Relaxed structures: Ga6PAs5

Biaxial strain was applied to Ga6PAs5 in the (010) plane. Positive strain is tensile. Indices refer to the conventional cell of the ordered crystal (Cm). On the cubic axes of the simpler crystal in which P and As aren't told apart, (010) is of the type {110}. The atoms and the rest of the lattice relaxed, so that the only stress is the imposed one.

Ga6PAs5 (Cm), -1% biaxial strain in the (010) plane, relaxed in r2SCAN (VASP):
{"group": "Cm", "cell": {"a": 6.825, "b": 12.006, "c": 6.824, "beta": 109.45}, "sites": [["As", "2a", 0.2085, 0.5, 0.1247], ["As", "4b", 0.209, 0.1654, 0.1246], ["As", "4b", 0.209, 0.3327, 0.6241], ["Ga", "2a", 0.3301, 0, 0.9919], ["Ga", "2a", 0.3411, 0.5, 0.5035], ["Ga", "4b", 0.3302, 0.1619, 0.5028], ["Ga", "4b", 0.3326, 0.3331, 0.0011], ["P", "2a", 0.2087, 0, 0.6247]]}

Ga6PAs5 (Cm), -1% biaxial strain in the (010) plane, relaxed in PBEsol (VASP):
{"group": "Cm", "cell": {"a": 6.815, "b": 11.995, "c": 6.816, "beta": 109.44}, "sites": [["As", "2a", 0.2915, 0, 0.8752], ["As", "4b", 0.2907, 0.3346, 0.8753], ["As", "4b", 0.2911, 0.1673, 0.376], ["Ga", "2a", 0.1586, 0, 0.4963], ["Ga", "2a", 0.1701, 0.5, 0.0087], ["Ga", "4b", 0.1672, 0.1669, 0.9988], ["Ga", "4b", 0.1702, 0.3383, 0.4971], ["P", "2a", 0.2914, 0.5, 0.3753]]}

Ga6PAs5 (Cm), -2% biaxial strain in the (010) plane, relaxed in r2SCAN (VASP):
{"group": "Cm", "cell": {"a": 6.756, "b": 12.077, "c": 6.755, "beta": 109.45}, "sites": [["As", "2a", 0.2092, 0.5, 0.1244], ["As", "4b", 0.2095, 0.1654, 0.124], ["As", "4b", 0.2097, 0.3326, 0.6234], ["Ga", "2a", 0.3296, 0, 0.9926], ["Ga", "2a", 0.3406, 0.5, 0.5044], ["Ga", "4b", 0.3296, 0.1619, 0.5031], ["Ga", "4b", 0.3318, 0.3331, 0.0017], ["P", "2a", 0.2094, 0, 0.6243]]}

Ga6PAs5 (Cm), -2% biaxial strain in the (010) plane, relaxed in PBEsol (VASP):
{"group": "Cm", "cell": {"a": 6.747, "b": 12.071, "c": 6.747, "beta": 109.44}, "sites": [["As", "2a", 0.2909, 0, 0.8759], ["As", "4b", 0.2901, 0.3346, 0.8759], ["As", "4b", 0.2904, 0.1674, 0.3768], ["Ga", "2a", 0.1593, 0, 0.4956], ["Ga", "2a", 0.1707, 0.5, 0.008], ["Ga", "4b", 0.168, 0.167, 0.9981], ["Ga", "4b", 0.1707, 0.3384, 0.4964], ["P", "2a", 0.2908, 0.5, 0.3759]]}

Ga6PAs5 (Cm), -3% biaxial strain in the (010) plane, relaxed in r2SCAN (VASP):
{"group": "Cm", "cell": {"a": 6.687, "b": 12.157, "c": 6.686, "beta": 109.45}, "sites": [["As", "2a", 0.2101, 0.5, 0.1236], ["As", "4b", 0.21, 0.3325, 0.6225], ["As", "4b", 0.2106, 0.1655, 0.1234], ["Ga", "2a", 0.3291, 0, 0.9932], ["Ga", "2a", 0.3396, 0.5, 0.5052], ["Ga", "4b", 0.3287, 0.1617, 0.504], ["Ga", "4b", 0.3315, 0.3331, 0.0023], ["P", "2a", 0.2096, 0, 0.6237]]}

Ga6PAs5 (Cm), -3% biaxial strain in the (010) plane, relaxed in PBEsol (VASP):
{"group": "Cm", "cell": {"a": 6.678, "b": 12.154, "c": 6.678, "beta": 109.44}, "sites": [["As", "2a", 0.2899, 0, 0.8767], ["As", "4b", 0.289, 0.3346, 0.8766], ["As", "4b", 0.2898, 0.1675, 0.3777], ["Ga", "2a", 0.1604, 0, 0.4949], ["Ga", "2a", 0.1712, 0.5, 0.0073], ["Ga", "4b", 0.1685, 0.167, 0.9974], ["Ga", "4b", 0.1716, 0.3385, 0.4956], ["P", "2a", 0.2905, 0.5, 0.3765]]}

Ga6PAs5 (Cm), -3% biaxial strain in the (010) plane, other dimensions held, relaxed in r2SCAN (VASP):
{"group": "Cm", "cell": {"a": 6.687, "b": 11.94, "c": 6.686, "beta": 109.45}, "sites": [["As", "2a", 0.2093, 0.5, 0.1243], ["As", "4b", 0.2094, 0.3326, 0.6232], ["As", "4b", 0.21, 0.1654, 0.1241], ["Ga", "2a", 0.3297, 0, 0.9922], ["Ga", "2a", 0.3403, 0.5, 0.5045], ["Ga", "4b", 0.3292, 0.1618, 0.5034], ["Ga", "4b", 0.3322, 0.333, 0.0018], ["P", "2a", 0.209, 0, 0.6241]]}

Ga6PAs5 (Cm), -3% biaxial strain in the (010) plane, other dimensions held, relaxed in PBEsol (VASP):
{"group": "Cm", "cell": {"a": 6.678, "b": 11.926, "c": 6.678, "beta": 109.44}, "sites": [["As", "2a", 0.2908, 0, 0.8758], ["As", "4b", 0.2899, 0.3347, 0.8759], ["As", "4b", 0.2904, 0.1675, 0.377], ["Ga", "2a", 0.1594, 0, 0.4954], ["Ga", "2a", 0.1707, 0.5, 0.0081], ["Ga", "4b", 0.168, 0.167, 0.9981], ["Ga", "4b", 0.1708, 0.3384, 0.4963], ["P", "2a", 0.2909, 0.5, 0.3759]]}
